Relaxed structures: AuBiOS

In AuBiOS, a fraction x of the S atoms was replaced by Se. Every composition used one cell of 16 atoms with 4 of these sites, and the atoms and the lattice relaxed.

AuBiOS (Cmme), relaxed in r2SCAN (VASP):
{"group": "Cmme", "cell": {"a": 5.652, "b": 5.671, "c": 9.212}, "sites": [["Au", "4e", 0.25, 0.25, 0], ["Bi", "4g", 0, 0.25, 0.6335], ["O", "4b", 0.25, 0, 0.5], ["S", "4g", 0, 0.25, 0.2088]]}

AuBiOSe (Cmme), relaxed in r2SCAN (VASP):
{"group": "Cmme", "cell": {"a": 5.667, "b": 5.708, "c": 9.724}, "sites": [["Au", "4e", 0.25, 0.25, 0], ["Bi", "4g", 0, 0.25, 0.6267], ["O", "4b", 0.25, 0, 0.5], ["Se", "4g", 0, 0.25, 0.2136]]}
